Computed properties of IrAgCuAl5 (P3m1)

The starting structure is that of IrAl3 (P6_3/mmc), with 1/6 of the Al replaced by Cu and 1/2 of the Ir replaced by Ag in one ordered arrangement.

How was it computed?
Structure relaxed by r2SCAN in the program VASP. Also run on that structure: the hybrid M06-SX (VASP). Relaxed separately: the machine-learned potential MACE-MPA-0.

Computing times, on virtual CPUs of a shared Intel Xeon server
Method | k-points | One run
r2SCAN (VASP) | 9×9×4 | not given
r2SCAN (GPAW) | 9×9×4 | 2.5 min on 8 CPUs
SCAN (GPAW) | 9×9×4 | 4.4 min on 4 CPUs
OFR2 (VASP) | 9×9×4 | not given
HSE06 (VASP) | 8×8×4 | not given
M06-SX (VASP) | 8×8×4 | not given
MACE-MPA-0 | n/a | under 1 s on 1 CPU
One run is the wall time to compute the 8-atom cell from scratch, at fixed geometry with those k-points, plus any analysis of its bands, orbitals and charges, which differs between methods. HSE06 (VASP) takes its exact exchange from every second k-point along each axis. M06-SX (VASP) takes its exact exchange from every second k-point along each axis.

A machine-learned potential finds that this structure, once disturbed, distorts and gains at least 17 meV per atom. M06-SX tends to make a metal's bands too wide and its moments too large, so a GGA is often nearer to measurement. M06-SX is a screened hybrid meta-GGA of the Minnesota family, meant for both molecules and solids. The density of states is a broadened average over interpolated bands, and can be 20% or more from the value at the Fermi level itself.

Where are the atoms?
The crystal is trigonal (P3m1). Its primitive cell in POSCAR format:
IrAgCuAl5
1.0
4.261 0 0
-2.1305 3.6901 0
0 0 7.9141
Al Cu Ag Ir
5 1 1 1
Direct
0 0 0.1936
0 0 0.797
0.3333 0.6667 0.6135
0.6667 0.3333 0.0418
0.6667 0.3333 0.4179
0.3333 0.6667 0.932
0.3333 0.6667 0.2756
0.6667 0.3333 0.7286

What does the calculation predict?
Formation energy (eV/atom): r2SCAN gives −0.338, MACE-MPA-0 gives −0.305
Volume per atom (Å³): r2SCAN gives 15.55, MACE-MPA-0 gives 15.83
Density of states at E_F (states/eV per atom): r2SCAN gives 0.30, M06-SX gives 0.21

It has no band gap in r2SCAN. It has none in HSE06 or M06-SX either. RPA@r2SCAN in the program VASP has no result, as it didn't converge within the allowed steps.

What is known of its stability?
At 0 K, MACE-MPA-0 finds almost no stiffness against one strain.